Relaxed structures: K2CaC2O6

A uniaxial stress strained K2CaC2O6 along [1-100]. Positive strain is tensile. The atoms and the rest of the lattice relaxed, so that the only stress is the imposed one.

K2CaC2O6 (R-3m), relaxed in PBEsol+D3 (SIESTA):
{"group": "R-3m", "cell": {"a": 5.364, "c": 17.644}, "sites": [["C", "6c", 0, 0, 0.413], ["Ca", "3a", 0, 0, 0], ["K", "6c", 0, 0, 0.2121], ["O", "18h", 0.0529, 0.5264, 0.2532]]}

K2CaC2O6 (R-3m), +1.5% uniaxial strain along [1-100], relaxed in PBEsol (VASP):
{"group": "C2/m", "cell": {"a": 9.452, "b": 5.358, "c": 6.766, "beta": 118.22}, "sites": [["C", "4i", 0.0873, 0.5, 0.7637], ["Ca", "2a", 0, 0, 0], ["K", "4i", 0.2092, 0, 0.6312], ["O", "4i", 0.225, 0.5, 0.765], ["O", "8j", 0.0177, 0.2905, 0.7611]]}

K2CaC2O6 (R-3m), +1.5% uniaxial strain along [1-100], relaxed in PBEsol+D3 (SIESTA):
{"group": "C2/m", "cell": {"a": 9.432, "b": 5.351, "c": 6.634, "beta": 118.61}, "sites": [["C", "4i", 0.0861, 0.5, 0.7621], ["Ca", "2a", 0, 0, 0], ["K", "4i", 0.2126, 0, 0.6422], ["O", "4i", 0.2255, 0.5, 0.766], ["O", "8j", 0.0156, 0.2893, 0.7585]]}

K2CaC2O6 (R-3m), +3% uniaxial strain along [1-100], relaxed in PBEsol (VASP):
{"group": "C2/m", "cell": {"a": 9.592, "b": 5.34, "c": 6.791, "beta": 119.19}, "sites": [["C", "4i", 0.0854, 0.5, 0.765], ["Ca", "2a", 0, 0, 0], ["K", "4i", 0.208, 0, 0.6362], ["O", "4i", 0.223, 0.5, 0.7721], ["O", "8j", 0.0156, 0.2899, 0.7597]]}

K2CaC2O6 (R-3m), +3% uniaxial strain along [1-100], relaxed in PBEsol+D3 (SIESTA):
{"group": "C2/m", "cell": {"a": 9.571, "b": 5.339, "c": 6.639, "beta": 119.49}, "sites": [["C", "4i", 0.0851, 0.5, 0.7633], ["Ca", "2a", 0, 0, 0], ["K", "4i", 0.2125, 0, 0.6474], ["O", "4i", 0.2241, 0.5, 0.7719], ["O", "8j", 0.0147, 0.2889, 0.7576]]}

K2CaC2O6 (R-3m), +4.5% uniaxial strain along [1-100], relaxed in PBEsol (VASP):
{"group": "C2/m", "cell": {"a": 9.733, "b": 5.325, "c": 6.834, "beta": 120.34}, "sites": [["C", "4i", 0.0825, 0.5, 0.7668], ["Ca", "2a", 0, 0, 0], ["K", "4i", 0.2064, 0, 0.6433], ["O", "4i", 0.2205, 0.5, 0.7811], ["O", "8j", 0.0122, 0.2894, 0.7582]]}

K2CaC2O6 (R-3m), +4.5% uniaxial strain along [1-100], relaxed in PBEsol+D3 (SIESTA):
{"group": "C2/m", "cell": {"a": 9.711, "b": 5.328, "c": 6.65, "beta": 120.37}, "sites": [["C", "4i", 0.0842, 0.5, 0.7646], ["Ca", "2a", 0, 0, 0], ["K", "4i", 0.2121, 0, 0.6527], ["O", "4i", 0.2225, 0.5, 0.777], ["O", "8j", 0.014, 0.2885, 0.7573]]}

K2CaC2O6 (R-3m), +4.5% uniaxial strain along [1-100], other dimensions held, relaxed in PBEsol (VASP):
{"group": "C2/m", "cell": {"a": 9.732, "b": 5.377, "c": 6.82, "beta": 118.4}, "sites": [["C", "4i", 0.0872, 0.5, 0.7692], ["Ca", "2a", 0, 0, 0], ["K", "4i", 0.2095, 0, 0.6431], ["O", "4i", 0.224, 0.5, 0.7797], ["O", "8j", 0.0177, 0.2912, 0.7625]]}

K2CaC2O6 (R-3m), +4.5% uniaxial strain along [1-100], other dimensions held, relaxed in PBEsol+D3 (SIESTA):
{"group": "C2/m", "cell": {"a": 9.711, "b": 5.365, "c": 6.708, "beta": 118.85}, "sites": [["C", "4i", 0.0876, 0.5, 0.7675], ["Ca", "2a", 0, 0, 0], ["K", "4i", 0.2133, 0, 0.6506], ["O", "4i", 0.2251, 0.5, 0.7767], ["O", "8j", 0.018, 0.2897, 0.7616]]}
